Relaxed structures: Mo2S3Te

A uniaxial stress strained Mo2S3Te along [0001]. Positive strain is tensile. Indices refer to the conventional cell of the ordered crystal (P3m1). The atoms and the rest of the lattice relaxed, so that the only stress is the imposed one.

Mo2S3Te (P3m1), +3% uniaxial strain along [0001], relaxed in PBE+D3(BJ) (VASP):
{"group": "P3m1", "cell": {"a": 3.228, "c": 25.62}, "sites": [["Mo", "1b", "1/3", "2/3", 0.3824], ["Mo", "1b", "1/3", "2/3", 0.8612], ["Mo", "1c", "2/3", "1/3", 0.1208], ["Mo", "1c", "2/3", "1/3", 0.6237], ["S", "1b", "1/3", "2/3", 0.0618], ["S", "1b", "1/3", "2/3", 0.5635], ["S", "1b", "1/3", "2/3", 0.684], ["S", "1c", "2/3", "1/3", 0.3223], ["S", "1c", "2/3", "1/3", 0.4426], ["S", "1c", "2/3", "1/3", 0.8024], ["Te", "1b", "1/3", "2/3", 0.1973], ["Te", "1c", "2/3", "1/3", 0.9379]]}

Mo2S3Te (P3m1), +4.5% uniaxial strain along [0001], relaxed in PBE+D3(BJ) (VASP):
{"group": "P3m1", "cell": {"a": 3.227, "c": 25.993}, "sites": [["Mo", "1b", "1/3", "2/3", 0.3816], ["Mo", "1b", "1/3", "2/3", 0.8621], ["Mo", "1c", "2/3", "1/3", 0.1207], ["Mo", "1c", "2/3", "1/3", 0.6239], ["S", "1b", "1/3", "2/3", 0.0625], ["S", "1b", "1/3", "2/3", 0.5645], ["S", "1b", "1/3", "2/3", 0.6834], ["S", "1c", "2/3", "1/3", 0.3223], ["S", "1c", "2/3", "1/3", 0.4411], ["S", "1c", "2/3", "1/3", 0.804], ["Te", "1b", "1/3", "2/3", 0.1963], ["Te", "1c", "2/3", "1/3", 0.9377]]}

Mo2S3Te (P3m1), +4.5% uniaxial strain along [0001], other dimensions held, relaxed in PBE+D3(BJ) (VASP):
{"group": "P3m1", "cell": {"a": 3.232, "c": 25.993}, "sites": [["Mo", "1b", "1/3", "2/3", 0.3815], ["Mo", "1b", "1/3", "2/3", 0.8621], ["Mo", "1c", "2/3", "1/3", 0.1207], ["Mo", "1c", "2/3", "1/3", 0.624], ["S", "1b", "1/3", "2/3", 0.0625], ["S", "1b", "1/3", "2/3", 0.5647], ["S", "1b", "1/3", "2/3", 0.6834], ["S", "1c", "2/3", "1/3", 0.3223], ["S", "1c", "2/3", "1/3", 0.4409], ["S", "1c", "2/3", "1/3", 0.8041], ["Te", "1b", "1/3", "2/3", 0.1962], ["Te", "1c", "2/3", "1/3", 0.9376]]}
